Relaxed structures: WGeSi

The amount of Ta in WGeSi was varied, by putting it in place of one W atom in cells of 27 and 15 atoms. In each cell the atoms and the lattice relaxed.

Ta substituting for W in WGeSi (I4mm), 11.1% Ta, relaxed in PBEsol (Quantum ESPRESSO):
{"group": "I4mm", "cell": {"a": 9.776, "c": 8.029}, "sites": [["Ge", "2a", 0, 0, 0.666], ["Ge", "8c", 0.167, 0.167, 0.1656], ["Ge", "8d", 0, 0.3331, 0.6654], ["Si", "2a", 0, 0, 0.3388], ["Si", "8c", 0.168, 0.168, 0.837], ["Si", "8d", 0, 0.3331, 0.3377], ["Ta", "2a", 0, 0, 0.9977], ["W", "8c", 0.1671, 0.1671, 0.4969], ["W", "8d", 0, 0.3343, 0.9966]]}

Ta substituting for W in WGeSi (I4mm), 20% Ta, relaxed in PBEsol (Quantum ESPRESSO):
{"group": "I4", "cell": {"a": 7.298, "c": 8.051}, "sites": [["Ge", "2a", 0, 0, 0.6656], ["Ge", "8c", 0.1004, 0.6991, 0.1656], ["Si", "2a", 0, 0, 0.3387], ["Si", "8c", 0.1003, 0.6978, 0.8371], ["Ta", "2a", 0, 0, 0.9977], ["W", "8c", 0.0999, 0.6997, 0.4967]]}
